Relaxed structures: Y2PdZnO6

In Y2PdZnO6, a fraction x of the Y atoms was replaced by Lu. Every composition used one cell of 10 atoms with 2 of these sites, and the atoms and the lattice relaxed.

Y2PdZnO6 (R-3), relaxed in WC (GPAW):
{"group": "R-3", "cell": {"a": 5.559, "c": 12.991}, "sites": [["O", "18f", 0.0191, 0.4047, 0.2559], ["Pd", "3b", 0, 0, 0.5], ["Y", "6c", 0, 0, 0.2675], ["Zn", "3a", 0, 0, 0]]}

Y2PdZnO6 (R-3), relaxed in BEEF-vdW (VASP):
{"group": "R-3", "cell": {"a": 5.653, "c": 13.368}, "sites": [["O", "18f", 0.0219, 0.4035, 0.2562], ["Pd", "3b", 0, 0, 0.5], ["Y", "6c", 0, 0, 0.2702], ["Zn", "3a", 0, 0, 0]]}

Y2PdZnO6 (R-3), relaxed in r2SCAN+rVV10 (our DFT code):
{"group": "R-3", "cell": {"a": 5.564, "c": 12.795}, "sites": [["O", "18f", 0.013, 0.4035, 0.2533], ["Pd", "3b", 0, 0, 0.5], ["Y", "6c", 0, 0, 0.2598], ["Zn", "3a", 0, 0, 0]]}

Y2PdZnO6 (R-3), relaxed in B3PW91 (VASP):
{"group": "R-3", "cell": {"a": 5.572, "c": 13.247}, "sites": [["O", "18f", 0.0241, 0.407, 0.2555], ["Pd", "3b", 0, 0, 0.5], ["Y", "6c", 0, 0, 0.2708], ["Zn", "3a", 0, 0, 0]]}

YLuPdZnO6 (R3), relaxed in PBEsol (our DFT code):
{"group": "R3", "cell": {"a": 5.526, "c": 13.126}, "sites": [["Lu", "3a", 0, 0, 0.2753], ["O", "9b", 0.0205, 0.4002, 0.2554], ["O", "9b", 0.0751, 0.7177, 0.0757], ["Pd", "3a", 0, 0, 0.5003], ["Y", "3a", 0, 0, 0.7315], ["Zn", "3a", 0, 0, 0.9997]]}

YLuPdZnO6 (R3), relaxed in r2SCAN (our DFT code):
{"group": "R3", "cell": {"a": 5.54, "c": 13.138}, "sites": [["Lu", "3a", 0, 0, 0.2744], ["O", "9b", 0.0177, 0.3988, 0.2542], ["O", "9b", 0.075, 0.7189, 0.0761], ["Pd", "3a", 0, 0, 0.5003], ["Y", "3a", 0, 0, 0.7345], ["Zn", "3a", 0, 0, 0.9998]]}

YLuPdZnO6 (R3), relaxed in WC (GPAW):
{"group": "R3", "cell": {"a": 5.531, "c": 13.164}, "sites": [["Lu", "3a", 0, 0, 0.2753], ["O", "9b", 0.0205, 0.4003, 0.2558], ["O", "9b", 0.0738, 0.717, 0.0756], ["Pd", "3a", 0, 0, 0.5002], ["Y", "3a", 0, 0, 0.7305], ["Zn", "3a", 0, 0, 0.9997]]}

YLuPdZnO6 (R3), relaxed in BEEF-vdW (VASP):
{"group": "R3", "cell": {"a": 5.628, "c": 13.518}, "sites": [["Lu", "3a", 0, 0, 0.2779], ["O", "9b", 0.0231, 0.3989, 0.256], ["O", "9b", 0.0725, 0.713, 0.0754], ["Pd", "3a", 0, 0, 0.5003], ["Y", "3a", 0, 0, 0.7282], ["Zn", "3a", 0, 0, 0.9994]]}

YLuPdZnO6 (R3), relaxed in B3PW91 (VASP):
{"group": "R3", "cell": {"a": 5.552, "c": 13.366}, "sites": [["Lu", "3a", 0, 0, 0.2772], ["O", "9b", 0.0251, 0.4027, 0.2552], ["O", "9b", 0.0754, 0.7146, 0.0765], ["Pd", "3a", 0, 0, 0.5002], ["Y", "3a", 0, 0, 0.728], ["Zn", "3a", 0, 0, 0.9995]]}

Lu2PdZnO6 (R-3), relaxed in PBEsol (our DFT code):
{"group": "R-3", "cell": {"a": 5.492, "c": 13.333}, "sites": [["Lu", "6c", 0, 0, 0.2778], ["O", "18f", 0.0255, 0.4029, 0.2574], ["Pd", "3b", 0, 0, 0.5], ["Zn", "3a", 0, 0, 0]]}

Lu2PdZnO6 (R-3), relaxed in r2SCAN (our DFT code):
{"group": "R-3", "cell": {"a": 5.505, "c": 13.351}, "sites": [["Lu", "6c", 0, 0, 0.2769], ["O", "18f", 0.0243, 0.4022, 0.2569], ["Pd", "3b", 0, 0, 0.5], ["Zn", "3a", 0, 0, 0]]}

Lu2PdZnO6 (R-3), relaxed in WC (GPAW):
{"group": "R-3", "cell": {"a": 5.502, "c": 13.348}, "sites": [["Lu", "6c", 0, 0, 0.2774], ["O", "18f", 0.0246, 0.4025, 0.2575], ["Pd", "3b", 0, 0, 0.5], ["Zn", "3a", 0, 0, 0]]}

Lu2PdZnO6 (R-3), relaxed in BEEF-vdW (VASP):
{"group": "R-3", "cell": {"a": 5.602, "c": 13.688}, "sites": [["Lu", "6c", 0, 0, 0.2798], ["O", "18f", 0.0274, 0.4011, 0.2577], ["Pd", "3b", 0, 0, 0.5], ["Zn", "3a", 0, 0, 0]]}

Lu2PdZnO6 (R-3), relaxed in r2SCAN+rVV10 (our DFT code):
{"group": "R-3", "cell": {"a": 5.498, "c": 13.159}, "sites": [["Lu", "6c", 0, 0, 0.2741], ["O", "18f", 0.0222, 0.4015, 0.2564], ["Pd", "3b", 0, 0, 0.5], ["Zn", "3a", 0, 0, 0]]}
